Relaxed structures: Cd3SeTe2

The Se and Te atoms of Cd3SeTe2 were arranged in different patterns on the sites that they share. All patterns used one cell of 12 atoms with 6 of these sites, and the atoms and the lattice relaxed.

Cd3SeTe2 (P3m1), P3m1 order with 33% unlike pairs, relaxed in PBEsol (GPAW):
{"group": "P3m1", "cell": {"a": 4.48, "c": 22.001}, "sites": [["Cd", "1a", 0, 0, 0.1763], ["Cd", "1a", 0, 0, 0.5034], ["Cd", "1a", 0, 0, 0.8305], ["Cd", "1c", "2/3", "1/3", 0.0034], ["Cd", "1c", "2/3", "1/3", 0.33], ["Cd", "1c", "2/3", "1/3", 0.657], ["Se", "1a", 0, 0, 0.296], ["Se", "1a", 0, 0, 0.6231], ["Te", "1a", 0, 0, 0.9576], ["Te", "1c", "2/3", "1/3", 0.1305], ["Te", "1c", "2/3", "1/3", 0.4576], ["Te", "1c", "2/3", "1/3", 0.7847]]}

Cd3SeTe2 (P63mc), relaxed in PBEsol (GPAW):
{"group": "P6_3mc", "cell": {"a": 4.48, "c": 22.001}, "sites": [["Cd", "2b", "1/3", "2/3", 0.0029], ["Cd", "2b", "1/3", "2/3", 0.3293], ["Cd", "2b", "1/3", "2/3", 0.6757], ["Se", "2b", "1/3", "2/3", 0.7954], ["Te", "2b", "1/3", "2/3", 0.1299], ["Te", "2b", "1/3", "2/3", 0.457]]}

Cd3SeTe2 (P3m1), P3m1 order with 17% unlike pairs, relaxed in PBEsol (GPAW):
{"group": "P3m1", "cell": {"a": 4.481, "c": 21.98}, "sites": [["Cd", "1a", 0, 0, 0.1689], ["Cd", "1a", 0, 0, 0.4964], ["Cd", "1a", 0, 0, 0.8425], ["Cd", "1c", "2/3", "1/3", 0.0155], ["Cd", "1c", "2/3", "1/3", 0.3227], ["Cd", "1c", "2/3", "1/3", 0.6695], ["Se", "1a", 0, 0, 0.2891], ["Se", "1c", "2/3", "1/3", 0.1354], ["Te", "1a", 0, 0, 0.6236], ["Te", "1a", 0, 0, 0.9697], ["Te", "1c", "2/3", "1/3", 0.4506], ["Te", "1c", "2/3", "1/3", 0.7967]]}
